Relaxed structures: Cr2B

In Cr2B, one B atom in 8 was replaced by C or Ga. All runs used one cell of 24 atoms, in which the atoms and the lattice relaxed.

C substituting for B in Cr2B (I4/mcm), 1 in 8, relaxed in r2SCAN:
{"group": "I422", "cell": {"a": 7.196, "c": 8.506}, "sites": [["B", "2b", 0, 0, 0.5], ["B", "4c", 0, 0.5, 0], ["B", "4d", 0, 0.5, 0.25], ["B", "4e", 0, 0, 0.2649], ["C", "2a", 0, 0, 0], ["Cr", "16k", 0.0821, 0.2457, 0.8751], ["Cr", "16k", 0.0848, 0.2514, 0.3757]]}

C substituting for B in Cr2B (I4/mcm), 1 in 8, relaxed in PBEsol:
{"group": "I422", "cell": {"a": 7.164, "c": 8.481}, "sites": [["B", "2b", 0, 0, 0.5], ["B", "4c", 0, 0.5, 0], ["B", "4d", 0, 0.5, 0.25], ["B", "4e", 0, 0, 0.2641], ["C", "2a", 0, 0, 0], ["Cr", "16k", 0.0826, 0.2456, 0.8751], ["Cr", "16k", 0.0854, 0.2515, 0.3757]]}

Ga substituting for B in Cr2B (I4/mcm), 1 in 8, relaxed in r2SCAN:
{"group": "I422", "cell": {"a": 7.345, "c": 8.583}, "sites": [["B", "2b", 0, 0, 0.5], ["B", "4c", 0, 0.5, 0], ["B", "4d", 0, 0.5, 0.25], ["B", "4e", 0, 0, 0.2607], ["Cr", "16k", 0.0852, 0.2508, 0.3761], ["Cr", "16k", 0.0883, 0.2617, 0.8675], ["Ga", "2a", 0, 0, 0]]}

Ga substituting for B in Cr2B (I4/mcm), 1 in 8, relaxed in PBEsol:
{"group": "I422", "cell": {"a": 7.311, "c": 8.563}, "sites": [["B", "2b", 0, 0, 0.5], ["B", "4c", 0, 0.5, 0], ["B", "4d", 0, 0.5, 0.25], ["B", "4e", 0, 0, 0.2606], ["Cr", "16k", 0.0857, 0.2506, 0.3761], ["Cr", "16k", 0.0891, 0.2619, 0.8678], ["Ga", "2a", 0, 0, 0]]}
